Monoclinic NaLiAl2O4 from first principles

The starting structure is that of NaGaO2 (Pna2_1), with Ga replaced by Al and half of the Na replaced by Li in one ordered arrangement.

Quantum ESPRESSO relaxed the cell in PBE, with PseudoDojo 0.4.1 norm-conserving PBE pseudopotentials, cutoffs of 80 Ry for the orbitals and 320 Ry for the density, and Gaussian smearing of 0.02 eV. That geometry also served for the hybrid HSE06@PBE (GPAW). A copy was also relaxed with the machine-learned potential MACE-MPA-0.

Computing times, on virtual CPUs of a shared server
Method | k-points | One run
PBE (Quantum ESPRESSO) | 5×4×5 | 2.1 min on 8 CPUs
TPSS (VASP) | 5×4×5 | not given
HSE06@PBE (GPAW) | 3×2×3 | not given
MACE-MPA-0 | n/a | under 1 s on 1 CPU
One run is the wall time to compute the 16-atom cell from scratch, at fixed geometry with those k-points, plus any analysis of its bands, orbitals and charges, which differs between methods.

The crystal is monoclinic (Pc). Its primitive cell in POSCAR format:
NaLiAl2O4
1.0
0 -0.027 5.0841
6.8083 0 0
0 5.405 -0.0011
Li O Na Al
2 8 2 4
Direct
0.4987 0.6049 0.3998
0.4987 0.3951 0.8998
0.1554 0.1636 0.4685
0.6521 0.347 0.556
0.6521 0.653 0.056
0.1554 0.8364 0.9685
0.1033 0.4252 0.8778
0.1033 0.5748 0.3778
0.5713 0.9107 0.62
0.5713 0.0893 0.12
0.0182 0.1361 0.0677
0.0182 0.8639 0.5677
0.0018 0.6213 0.0698
0.4981 0.874 0.9403
0.4981 0.126 0.4403
0.0018 0.3787 0.5698

At 0 K, MACE-MPA-0 finds no imaginary vibration in a supercell of 64 atoms.

Property | Method and value
Band gap (eV) | PBE gives 4.09, HSE06@PBE gives 5.74
Formation energy (eV/atom) | PBE gives −2.618, MACE-MPA-0 gives −2.771
Volume per atom (Å³) | PBE gives 11.69, MACE-MPA-0 gives 11.86
Bulk modulus (GPa) | MACE-MPA-0 gives 71
Harmonic-mean electron mass (m_e) | PBE gives 0.450
Harmonic-mean hole mass (m_e) | PBE gives 2.96

In PBE the gap is indirect; the valence edge is mainly O p.